Crystal record: HfCoNiSi2 (Cccm)

The starting structure is that of HfNi2Si2 (I4/mmm), with 1/2 of the Ni replaced by Co in one ordered arrangement.

We optimised the atoms and lattice with plane-wave PBEsol in Quantum ESPRESSO, keeping the symmetry. We then ran r2SCAN (GPAW) on the result. For comparison we relaxed it with the machine-learned potential MACE-MPA-0.

Computing times, on virtual CPUs of a shared server
Method | k-points | One run
PBEsol (Quantum ESPRESSO) | 7×7×6 | 5 min on 8 CPUs
r2SCAN (GPAW) | 7×7×6 | not given
MACE-MPA-0 | n/a | under 1 s on 1 CPU
One run is the wall time to compute the 10-atom cell from scratch, at fixed geometry with those k-points, plus any analysis of its bands, orbitals and charges, which differs between methods.

The density of states is a broadened average over interpolated bands, and can be 20% or more from the value at the Fermi level itself. The properties listed below are for a state with no moment on Co or Ni.

The crystal is orthorhombic, Cccm (No. 66), with a = 5.201 Å, b = 9.628 Å, c = 5.220 Å. Its sites are Si 8l (0.246, 0.631, 0); Co 4b (0, 1/2, 1/4); Ni 4a (0, 0, 1/4); Hf 4e (1/4, 1/4, 0).

Property | Method and value
Formation energy (eV/atom) | PBEsol gives −0.812, MACE-MPA-0 gives −0.763
Volume per atom (Å³) | PBEsol gives 13.07, MACE-MPA-0 gives 13.57
Bulk modulus (GPa) | MACE-MPA-0 gives 172
Density of states within 0.4 eV of E_F (states/eV per atom) | PBEsol gives 0.59, r2SCAN gives 0.54

It has no band gap in PBEsol, and the states at the Fermi level are mainly Co d and Ni d.

At 0 K, MACE-MPA-0 finds no imaginary vibration in a supercell of 80 atoms.